Hexagonal Fe3SnTe2 from first principles

Fe3SnTe2 was built from Fe3GeTe2 (P63/mmc) by replacing Ge by Sn.

Our DFT code relaxed the cell in rVV10, with our DFT code's soft PAW datasets, plane waves to 420 eV, Gaussian smearing of 0.1 eV. That geometry also served for the hybrid HSE06 (our DFT code). A copy was also relaxed with r2SCAN+rVV10 (our DFT code).

Computing times, on virtual CPUs of a shared AMD EPYC server
Method | k-points | One run
rVV10 (our DFT code) | 9×9×2 | 95 s on 1 CPU
r2SCAN+rVV10 (our DFT code) | 9×9×2 | 35 s on 2 CPUs
HSE06 (our DFT code) | 9×9×2 | 67 s on 16 CPUs
HSE03 (our DFT code) | 5×5×1 | 76 s on 4 CPUs
PBEsol+DMFT (w2dynamics) | 10×10×2 | not given
One run is the wall time to compute the 12-atom cell from scratch, at fixed geometry with those k-points, plus any analysis of its bands, orbitals and charges, which differs between methods. DMFT's k-points and times are for primitive cells, which can have fewer atoms, and one run covers its bands and all the iterations of its loop.

HSE06 tends to make a metal's bands too wide and its moments too large, so a GGA is often nearer to measurement. Bulk Fe3SnTe2 was computed with parallel spins. At its relaxed geometry under rVV10, the lower of two antiparallel starts ends within 15 meV per magnetic atom, so the true order is left open. The geometry comes from the rVV10 functional, which tends to make lattice constants too large, by up to about 3%.

{"space_group": "P63/mmc (No. 194)", "abc_angstrom": [4.284, 4.284, 16.278], "angles": [90, 90, 120], "sites": [["Fe", "2c", 0.3333, 0.6667, 0.25], ["Fe", "4e", 0, 0, 0.1724], ["Sn", "2d", 0.6667, 0.3333, 0.25], ["Te", "4f", 0.3333, 0.6667, 0.0905]]}

At 0 K, rVV10 finds no imaginary vibration at the zone centre. In rVV10 it is unstable against its elements.

Property | Method and value
Formation energy (eV/atom) | rVV10 gives 0.084, r2SCAN+rVV10 gives 0.049
Spin moment per atom (μB) | rVV10 gives 1.09, HSE06 gives 1.43, r2SCAN+rVV10 gives 1.24
Volume per atom (Å³) | rVV10 gives 21.56, r2SCAN+rVV10 gives 21.30
Bulk modulus (GPa) | rVV10 gives 50, r2SCAN+rVV10 gives 43

It has no band gap in rVV10, and the states at the Fermi level are mainly Fe d. It has none in HSE06 either. Local-orbital LDA in the program CP2K has no result, as it didn't converge within the allowed steps. OFR2 in the program VASP has no result, as it failed a test of convergence. Dynamical mean-field theory (PBEsol+DMFT in w2dynamics; U = 6.6 eV and J = 0.82 eV on Fe d; a static U of 2 eV on Te p) describes the paramagnet at 600 K. Such results depend on U and J, and some true Mott insulators stay metals. The paramagnet is a metal whose carriers scatter strongly off the large moments of Fe, so no mass enhancement is given. It has unscreened d moments of up to 2.3 μB.